Relaxed structures: AlWRu

Films of AlWRu with (11-20) faces were cut to different thicknesses. Each has the bulk's composition, and bare surfaces. The in-plane lattice was held at the bulk's, and all atoms relaxed.

AlWRu (P3m1), relaxed in PBE (VASP):
{"group": "P3m1", "cell": {"a": 2.826, "c": 6.525}, "sites": [["Al", "1c", "2/3", "1/3", 0.6764], ["Ru", "1a", 0, 0, 0.0006], ["W", "1b", "1/3", "2/3", 0.323]]}

The (11-20) surface of AlWRu (P3m1), 4.2 Å film, relaxed in PBE (VASP):
9
Lattice="6.5249 0 0 0 4.8941 0 0 0 15.8257" pbc="T T F"
Al 2.096 4.1 6.523
Ru 6.517 2.411 6.622
W 4.427 0.837 6.694
Ru 0.019 0.069 7.913
Al 2.076 1.66 7.913
W 4.451 3.152 7.913
W 4.427 0.837 9.132
Ru 6.517 2.411 9.204
Al 2.096 4.1 9.303

The (11-20) surface of AlWRu (P3m1), 5.7 Å film, relaxed in PBE (VASP):
12
Lattice="6.5249 0 0 0 4.8941 0 0 0 17.2385" pbc="T T F"
Al 2.063 4.149 6.478
Ru 6.515 2.403 6.677
W 4.414 0.794 6.778
Al 2.101 1.657 7.845
Ru 0.04 0.005 7.906
W 4.442 3.227 7.85
Ru 0.04 2.452 9.333
W 4.442 0.78 9.388
Al 2.101 4.104 9.393
W 4.414 3.241 10.46
Ru 6.515 4.851 10.562
Al 2.063 1.702 10.761

The (11-20) surface of AlWRu (P3m1), 7.1 Å film, relaxed in PBE (VASP):
15
Lattice="6.5249 0 0 0 4.8941 0 0 0 18.6513" pbc="T T F"
Al 2.088 4.111 6.493
Ru 6.485 2.433 6.647
W 4.438 0.807 6.664
Al 2.107 1.651 7.818
Ru 6.508 0.064 7.885
W 4.445 3.195 7.864
W 4.439 0.807 9.326
Ru 0.032 2.404 9.326
Al 2.111 4.079 9.326
Ru 6.508 0.064 10.766
Al 2.107 1.651 10.833
W 4.445 3.195 10.787
W 4.438 0.807 11.987
Ru 6.485 2.433 12.005
Al 2.088 4.111 12.159
